MoMn4 (I4/m)

MoMn4 was derived from MoFe4 (I4/m) by replacing Fe by Mn.

The DFT code relaxed the cell in r2SCAN, with the DFT code's soft PAW datasets, plane waves to 500 eV, Gaussian smearing of 0.1 eV. A copy was also relaxed with PBEsol and the machine-learned potential MACE-MPA-0.

Computing times, on virtual CPUs of a shared AMD EPYC server
Method | k-points | One run
r2SCAN | 14×14×14 | 2 min on 2 CPUs
PBEsol | 14×14×14 | 2.3 min on 1 CPU
MACE-MPA-0 | n/a | under 1 s on 1 CPU
PBEsol+DMFT (w2dynamics) | 12×12×12 | not given
One run is the wall time to compute the 5-atom cell from scratch, at fixed geometry with those k-points, plus any analysis of its bands, orbitals and charges, which differs between methods. DMFT's k-points and times are for primitive cells, which can have fewer atoms, and one run covers its bands and all the iterations of its loop.

r2SCAN tends to overstate a metal's moments. The formation energy's elemental references include antiferromagnetic fcc Mn. The density of states is a broadened average over interpolated bands, and can be 20% or more from the value at the Fermi level itself. The spins were started parallel, and another order may lie lower.

The crystal is tetragonal (I4/m). Its primitive cell in fractional coordinates:
a, b, c = 5.042, 5.042, 5.042 Å; α, β, γ = 95.94°, 95.94°, 142.48°
Mn 0.2104 0.4059 0.6163
Mn 0.7896 0.5941 0.3837
Mn 0.5941 0.2104 0.8046
Mn 0.4059 0.7896 0.1954
Mo 0 0 0

Property | Method and value
Formation energy (eV/atom) | PBEsol gives 0.122, MACE-MPA-0 gives 0.065
Spin moment per atom (μB) | PBEsol gives 0.84
Volume per atom (Å³) | PBEsol gives 11.64, MACE-MPA-0 gives 12.25
Bulk modulus (GPa) | PBEsol gives 261, MACE-MPA-0 gives 113
Density of states at E_F (states/eV per atom) | PBEsol gives 1.36
Shear modulus (GPa) | PBEsol gives 88, MACE-MPA-0 gives 62
Debye temperature from elasticity (K) | PBEsol gives 462, MACE-MPA-0 gives 388
Highest phonon at Γ (cm⁻¹) | PBEsol gives 273, MACE-MPA-0 gives 197

The hybrid HSE06 in a DFT program has no result, as its electronic state failed the program's own checks. Dynamical mean-field theory (PBEsol+DMFT in w2dynamics; U = 6 eV and J = 0.76 eV on Mn d; U = 3.2 eV and J = 0.53 eV on Mo d) describes the paramagnet at 600 K. Such results depend on U and J. The paramagnet is a bad metal, in which d electrons of Mn scatter too strongly to form quasiparticles, so it has no mass enhancement. It has unscreened d moments of up to 3.1 μB.

At 0 K, r2SCAN finds no imaginary vibration at the zone centre. In r2SCAN it is unstable against its elements.